Tetragonal WRu4Ag3 from first principles

WRu4Ag3 was modelled from WPt4Cu3 (I4/mmm) by replacing Cu by Ag, then replacing Pt by Ru.

Method
r2SCAN: meta-GGA DFT, gave the structure
HSEsol: hybrid DFT, relaxed for itself
PBEsol: plane-wave DFT, relaxed for itself
PET-OMat-S: machine-learned potential, relaxed for itself

Computing times, on virtual CPUs of a shared AMD EPYC server
Method | k-points | One run
r2SCAN | 9×9×9 | 85 s on 1 CPU
PBEsol | 9×9×9 | 61 s on 1 CPU
r2SCAN+rVV10 | 9×9×9 | 81 s on 2 CPUs
HSEsol | 7×7×7 | 46 s on 8 CPUs
PET-OMat-S | n/a | under 1 s on 1 CPU
One run is the wall time to compute the 8-atom cell from scratch, at fixed geometry with those k-points, plus any analysis of its bands, orbitals and charges, which differs between methods.

A machine-learned potential finds that this structure, once disturbed, distorts and gains at least 10 meV per atom. HSEsol tends to make a metal's bands too wide and its moments too large, so a GGA is often nearer to measurement. HSEsol is HSE06's screened hybrid on PBEsol in place of PBE. The density of states is a broadened average over interpolated bands, and can be 20% or more from the value at the Fermi level itself.

Structure
Tetragonal, I4/mmm (No. 139), with a = 3.936 Å, c = 15.597 Å
Ag 2b (0, 0, 1/2), 4e (0, 0, 0.2529)
W 2a (0, 0, 0)
Ru 8g (0, 1/2, 0.1170)

Stability
At 0 K, PBEsol finds no imaginary vibration at the zone centre, though PET-OMat-S finds it unstable, with imaginary vibration in a supercell of 32 atoms (down to 58i cm⁻¹). In r2SCAN it is unstable against its elements.

Properties
Property | r2SCAN | HSEsol | PBEsol | PET-OMat-S
Formation energy (eV/atom) | 0.552 | n/a | 0.520 | 0.504
Volume per atom (Å³) | 15.10 | 14.58 | 14.79 | 15.41
Bulk modulus (GPa) | 207 | n/a | 224 | 187
Density of states at E_F (states/eV per atom) | 1.18 | 0.66 | 1.27 | n/a
Shear modulus (GPa) | 81 | n/a | 88 | 79
Debye temperature from elasticity (K) | 343 | n/a | 357 | 340
Highest phonon at Γ (cm⁻¹) | n/a | n/a | 231 | 218

It has no band gap in r2SCAN, and the states at the Fermi level are mainly Ru d. It has none in HSEsol either.